Computed properties of Li4PdCdGa2 (R3m)

This crystal was derived from Li4PdCdIn2 (R3m; itself made from Li2AgSn by substitution) by replacing In by Ga.

How was it computed?
We optimised the atoms and lattice with plane-wave PBE in VASP, keeping the symmetry. For comparison we relaxed it with the machine-learned potential PET-OMAD-S.

Computing times, on virtual CPUs of a shared server
Method | k-points | One run
PBE (VASP) | 9×9×9 | 5 min on 1 CPU
PET-OMAD-S | n/a | under 1 s on 1 CPU
One run is the wall time to compute the 8-atom cell from scratch, at fixed geometry with those k-points, plus any analysis of its bands, orbitals and charges, which differs between methods.

The density of states is a broadened average over interpolated bands, and can be 20% or more from the value at the Fermi level itself.

Where are the atoms?
The crystal is trigonal (R3m). Its primitive cell in POSCAR format:
Li4PdCdGa2
1.0
2.2156 3.8375 0
2.2156 -3.8375 0
-2.2156 -1.2792 -7.3329
Li Pd Cd Ga
4 1 1 2
Direct
0.2486 0.1243 0.373
0.4945 0.7472 0.2417
0.255 0.6275 0.8825
0.507 0.2535 0.7604
0.7479 0.374 0.1219
0.7506 0.8753 0.6259
0.0123 0.0061 0.0184
0.9841 0.4921 0.4762

What does the calculation predict?
Property | PBE | PET-OMAD-S
Formation energy (eV/atom) | −0.413 | −0.420
Volume per atom (Å³) | 15.59 | 14.79
Bulk modulus (GPa) | n/a | 57
Density of states at E_F (states/eV per atom) | 0.32 | n/a

It has no band gap in PBE.

What is known of its stability?
At 0 K, PET-OMAD-S finds no imaginary vibration in a supercell of 32 atoms.